Relaxed structures: ScInN2

The Sc and In atoms of ScInN2 were arranged in different patterns on the sites that they share. All patterns used one cell of 16 atoms with 8 of these sites, and the atoms and the lattice relaxed.

ScInN2 (Cm), relaxed in PBEsol (VASP):
{"group": "Cm", "cell": {"a": 10.201, "b": 4.575, "c": 9.122, "beta": 116.35}, "sites": [["In", "2a", 0.0021, 0.5, 0.2511], ["In", "2a", 0.2514, 0, 0.3759], ["In", "2a", 0.4986, 0.5, 0.9979], ["In", "2a", 0.4988, 0, 0.7488], ["N", "2a", 0.0015, 0.5, 0.0006], ["N", "2a", 0.0063, 0.5, 0.5025], ["N", "2a", 0.2427, 0, 0.6305], ["N", "2a", 0.2496, 0.5, 0.8758], ["N", "2a", 0.2497, 0, 0.1178], ["N", "2a", 0.2565, 0.5, 0.3782], ["N", "2a", 0.4968, 0.5, 0.7425], ["N", "2a", 0.4972, 0.5, 0.2519], ["Sc", "2a", 0.0002, 0, 0.5014], ["Sc", "2a", 0.2491, 0, 0.8751], ["Sc", "2a", 0.2491, 0.5, 0.6264], ["Sc", "2a", 0.2502, 0.5, 0.1237]]}

ScInN2 (C2/m), relaxed in PBEsol (VASP):
{"group": "C2/m", "cell": {"a": 10.191, "b": 4.575, "c": 9.154, "beta": 116.7}, "sites": [["In", "2b", 0, 0.5, 0], ["In", "2d", 0, 0.5, 0.5], ["In", "4i", 0.249, 0.5, 0.8724], ["N", "2a", 0, 0, 0], ["N", "2c", 0, 0, 0.5], ["N", "4i", 0.0043, 0.5, 0.2528], ["N", "4i", 0.2407, 0, 0.3787], ["N", "4i", 0.2453, 0, 0.8678], ["Sc", "4i", 0.0003, 0, 0.2513], ["Sc", "4i", 0.2498, 0.5, 0.3767]]}
